Relaxed structures: ZnO

In ZnO, a fraction x of the Zn atoms was replaced by Cd. Every composition used one cell of 12 atoms with 6 of these sites, and the atoms and the lattice relaxed.

Zn2CdO3 (Cmc21), relaxed in r2SCAN+rVV10:
{"group": "Cmc2_1", "cell": {"a": 10.088, "b": 5.816, "c": 5.304}, "sites": [["Cd", "4a", 0, 0.3229, 0.0079], ["O", "4a", 0, 0.3064, 0.5878], ["O", "8b", 0.1818, 0.1511, 0.1315], ["Zn", "8b", 0.171, 0.164, 0.5021]]}

ZnCd2O3 (Cmc21), relaxed in PBEsol:
{"group": "Cmc2_1", "cell": {"a": 10.488, "b": 6.049, "c": 5.471}, "sites": [["Cd", "8b", 0.1625, 0.3277, 0.0066], ["O", "4a", 0, 0.1384, 0.143], ["O", "8b", 0.1541, 0.3213, 0.602], ["Zn", "4a", 0, 0.1601, 0.5028]]}

ZnCd2O3 (Cmc21), relaxed in r2SCAN+rVV10:
{"group": "Cmc2_1", "cell": {"a": 10.531, "b": 6.071, "c": 5.407}, "sites": [["Cd", "8b", 0.1624, 0.327, 0.01], ["O", "4a", 0, 0.1372, 0.1411], ["O", "8b", 0.1538, 0.3216, 0.5987], ["Zn", "4a", 0, 0.1607, 0.5044]]}

ZnCd2O3 (Cmc21), relaxed in HSE06:
{"group": "Cmc2_1", "cell": {"a": 10.534, "b": 6.069, "c": 5.504}, "sites": [["Cd", "8b", 0.1626, 0.3276, 0.4939], ["O", "4a", 0, 0.1398, 0.3578], ["O", "8b", 0.1546, 0.3219, 0.8969], ["Zn", "4a", 0, 0.1604, 0.9974]]}

ZnCd5O6 (P31m), relaxed in r2SCAN+rVV10:
{"group": "P31m", "cell": {"a": 6.166, "c": 5.554}, "sites": [["Cd", "2b", "1/3", "2/3", 0.5088], ["Cd", "3c", 0, 0.3245, 0.004], ["O", "1a", 0, 0, 0.152], ["O", "2b", "1/3", "2/3", 0.1112], ["O", "3c", 0, 0.3071, 0.6059], ["Zn", "1a", 0, 0, 0.5043]]}
